Relaxed structures: GeSi15

In GeSi15, one Si atom in 45 (site 1 of 15) was replaced by B, Mg or P. All runs used one cell of 48 atoms, in which the atoms and the lattice relaxed.

B substituting for Si (site 1 of 15) in GeSi15 (P3m1), 1 in 45, relaxed in PBEsol (GPAW):
{"group": "P31m", "cell": {"a": 6.6, "c": 25.275}, "sites": [["B", "1a", 0, 0, 0.0169], ["Ge", "1a", 0, 0, 0.767], ["Ge", "2b", "1/3", "2/3", 0.7698], ["Si", "1a", 0, 0, 0.0983], ["Si", "1a", 0, 0, 0.2649], ["Si", "1a", 0, 0, 0.3581], ["Si", "1a", 0, 0, 0.5149], ["Si", "1a", 0, 0, 0.6087], ["Si", "1a", 0, 0, 0.8615], ["Si", "2b", "1/3", "2/3", 0.0149], ["Si", "2b", "1/3", "2/3", 0.108], ["Si", "2b", "1/3", "2/3", 0.2631], ["Si", "2b", "1/3", "2/3", 0.3569], ["Si", "2b", "1/3", "2/3", 0.5148], ["Si", "2b", "1/3", "2/3", 0.6083], ["Si", "2b", "1/3", "2/3", 0.8654], ["Si", "3c", 0, 0.2966, 0.9902], ["Si", "3c", 0, 0.3257, 0.1381], ["Si", "3c", 0, 0.3283, 0.8965], ["Si", "3c", 0, 0.3306, 0.2314], ["Si", "3c", 0, 0.3335, 0.4829], ["Si", "3c", 0, 0.3341, 0.3892], ["Si", "3c", 0, 0.3342, 0.6405], ["Si", "3c", 0, 0.3355, 0.7337]]}

Mg substituting for Si (site 1 of 15) in GeSi15 (P3m1), 1 in 45, spin-polarized, relaxed in PBEsol (GPAW):
{"group": "P31m", "cell": {"a": 6.659, "c": 25.596}, "sites": [["Ge", "1a", 0, 0, 0.7664], ["Ge", "2b", "1/3", "2/3", 0.7634], ["Mg", "1a", 0, 0, 0.0178], ["Si", "1a", 0, 0, 0.1163], ["Si", "1a", 0, 0, 0.266], ["Si", "1a", 0, 0, 0.359], ["Si", "1a", 0, 0, 0.5149], ["Si", "1a", 0, 0, 0.6072], ["Si", "1a", 0, 0, 0.8615], ["Si", "2b", "1/3", "2/3", 0.018], ["Si", "2b", "1/3", "2/3", 0.1113], ["Si", "2b", "1/3", "2/3", 0.2684], ["Si", "2b", "1/3", "2/3", 0.3606], ["Si", "2b", "1/3", "2/3", 0.515], ["Si", "2b", "1/3", "2/3", 0.6076], ["Si", "2b", "1/3", "2/3", 0.8574], ["Si", "3c", 0, 0.3312, 0.7308], ["Si", "3c", 0, 0.3324, 0.3913], ["Si", "3c", 0, 0.3325, 0.6386], ["Si", "3c", 0, 0.333, 0.4838], ["Si", "3c", 0, 0.3343, 0.1438], ["Si", "3c", 0, 0.3372, 0.2365], ["Si", "3c", 0, 0.3394, 0.89], ["Si", "3c", 0, 0.361, 0.9811]]}

P substituting for Si (site 1 of 15) in GeSi15 (P3m1), 1 in 45, spin-polarized, relaxed in PBEsol (GPAW):
{"group": "P31m", "cell": {"a": 6.655, "c": 25.255}, "sites": [["Ge", "1a", 0, 0, 0.7659], ["Ge", "2b", "1/3", "2/3", 0.7671], ["P", "1a", 0, 0, 0.0162], ["Si", "1a", 0, 0, 0.1086], ["Si", "1a", 0, 0, 0.2654], ["Si", "1a", 0, 0, 0.359], ["Si", "1a", 0, 0, 0.5146], ["Si", "1a", 0, 0, 0.6085], ["Si", "1a", 0, 0, 0.8613], ["Si", "2b", "1/3", "2/3", 0.0172], ["Si", "2b", "1/3", "2/3", 0.1099], ["Si", "2b", "1/3", "2/3", 0.2644], ["Si", "2b", "1/3", "2/3", 0.3583], ["Si", "2b", "1/3", "2/3", 0.5145], ["Si", "2b", "1/3", "2/3", 0.6083], ["Si", "2b", "1/3", "2/3", 0.8629], ["Si", "3c", 0, 0.3312, 0.8929], ["Si", "3c", 0, 0.3317, 0.2337], ["Si", "3c", 0, 0.332, 0.9862], ["Si", "3c", 0, 0.3332, 0.1398], ["Si", "3c", 0, 0.3335, 0.4834], ["Si", "3c", 0, 0.3337, 0.6396], ["Si", "3c", 0, 0.3337, 0.3896], ["Si", "3c", 0, 0.3341, 0.7331]]}
